Trigonal CsCu2BiCl6 from first principles

The starting structure is a calculated one from the Alexandria database (agm004972250).

Structure relaxed by r2SCAN in our DFT code. Also run on that structure: the hybrid HSE06 (VASP). Relaxed separately: PBEsol (our DFT code).

Computing times, on virtual CPUs of a shared AMD EPYC server
Method | k-points | One run
r2SCAN (our DFT code) | 5×5×5 | 69 s on 1 CPU
PBEsol (our DFT code) | 5×5×5 | 41 s on 1 CPU
r2SCAN+D4 (our DFT code) | 5×5×5 | 1.8 min on 1 CPU
RS-DDH (VASP) | 3×3×3 | not given
HSE06 (VASP) | 3×3×3 | not given
One run is the wall time to compute the 10-atom cell from scratch, at fixed geometry with those k-points, plus any analysis of its bands, orbitals and charges, which differs between methods. One run of RS-DDH (VASP) leaves out the run for its permittivity.

Spin-orbit coupling is left out of the properties listed below, though the crystal holds Bi.

The crystal is trigonal (R-3). Its primitive cell in fractional coordinates:
a, b, c = 9.045, 9.045, 9.045 Å; α, β, γ = 44.67°, 44.67°, 44.67°
Cl 0.4559 0.7523 0.0993
Cl 0.5441 0.2477 0.9007
Cl 0.7523 0.0993 0.4559
Cl 0.2477 0.9007 0.5441
Cl 0.0993 0.4559 0.7523
Cl 0.9007 0.5441 0.2477
Cu 0.7767 0.7767 0.7767
Cu 0.2233 0.2233 0.2233
Cs 0 0 0
Bi 0.5 0.5 0.5

Cs has 6 Cl at 3.48 Å; Cu has 3 Cl at 2.22 Å; Bi has 6 Cl at 2.74 Å.

Property | r2SCAN | HSE06 | PBEsol
Band gap (eV) | 2.30 | 3.49 | 2.06
Formation energy (eV/atom) | −1.155 | n/a | −1.010
Volume per atom (Å³) | 33.26 | n/a | 32.31
Bulk modulus (GPa) | n/a | n/a | 15
Harmonic-mean electron mass (m_e) | 0.758 | n/a | 0.691
Long-wavelength refractive index | 1.81 | n/a | 1.91

In r2SCAN the gap is direct; the valence edge is mainly Cu d. The hybrid RS-DDH in the program VASP disagrees on the band gap, giving 4.59 eV.

At 0 K, r2SCAN finds a vibration that is very soft or unstable, though local-orbital LDA in the program CP2K finds no imaginary vibration at the zone centre.